Magnetic moments of Mg8Fe3Sn (P63cm)

The starting structure is that of Mg3Rh (P63cm), with Rh replaced by Fe, and the Mg on one of its sites replaced by Sn.

VASP relaxed the atoms and the lattice in PBE, with PBE PAW potentials (Mg, Fe_pv, Sn_d), a 520 eV cutoff, Gaussian smearing of 0.1 eV and 4×4×3 k-points along the computed cell's own vectors. The spins are collinear and spin–orbit coupling is left out, so no moment has an orbital part. An atom's moment is the part within a sphere round it, so the atoms' moments needn't add up to the cell's. In a test, such moments on V to Ni lay typically 0.2 to 0.4 μB from measured ordered moments. In a test, a search of spin orders like the one below ended with antiparallel spins for three in four known antiferromagnets, and with parallel ones for seven in eight ferromagnets.

Computing times, on virtual CPUs of a shared Intel Xeon server
Method | k-points | Work | Runs | Total CPU time
PBE (VASP) | 4×4×3 | 1 cell of 24 atoms, relaxed | 10 | 4.1 h
A total includes any relaxation, mostly from another method's geometry, and further runs for band edges, spin states, other properties or references, whose cells and meshes can differ.

The PBE formation energy is against the pure elements, each relaxed by the same method, and has no fitted corrections. In a test on known compounds, such values lay typically 0.05 eV per atom from measured enthalpies, and over 0.18 in one case of ten.

Property | Method and value
Net spin moment of the 24-atom cell | PBE gives 0.00 μB
Formation energy | PBE gives 0.192 eV/atom
Volume | PBE gives 19.50 Å³ per atom

In PBE the state given has antiparallel spins that cancel, and no gap or one of under 0.1 eV. Its spins started with sizes of 3 μB on Fe. The crystal was first relaxed from a start with parallel spins, and two other patterns of signs were then tried at that geometry. The lower lay 24 meV per atom of Fe below the first state, so it was relaxed in its turn and is the one given. The first had parallel spins, with a net moment of 12.88 μB for this cell. An order that wasn't tried may lie lower. The relaxation kept the symmetry of the atoms and their starting spins. Any distortions of under 0.02 Å were then averaged out.

As the formation energy is positive, the crystal is unstable against its elements in this method.

The crystal is hexagonal (P63cm). Its 24-atom cell in POSCAR format:
Mg8Fe3Sn
1.0
7.9045 0 0
-3.9523 6.8455 0
0 0 8.6468
Mg Fe Sn
16 6 2
Direct
0.3333 0.6667 0.184
0.6667 0.3333 0.684
0.3333 0.6667 0.684
0.6667 0.3333 0.184
0.2775 0.2775 0.5788
0 0.2775 0.0788
0.2775 0 0.0788
0.7225 0 0.5788
0 0.7225 0.5788
0.7225 0.7225 0.0788
0.621 0.621 0.4232
0 0.621 0.9232
0.621 0 0.9232
0.379 0 0.4232
0 0.379 0.4232
0.379 0.379 0.9232
0.328 0.328 0.254
0 0.328 0.754
0.328 0 0.754
0.672 0 0.254
0 0.672 0.254
0.672 0.672 0.754
0 0 0.3184
0 0 0.8184

Spin moments in μB, in the same order of atoms:
PBE: −0.02 0.02 0.02 −0.02 0.00 0.00 0.00 0.00 0.00 0.00 0.00 0.00 0.00 0.00 0.00 0.00 2.33 −2.33 −2.33 2.33 2.33 −2.33 −0.04 0.04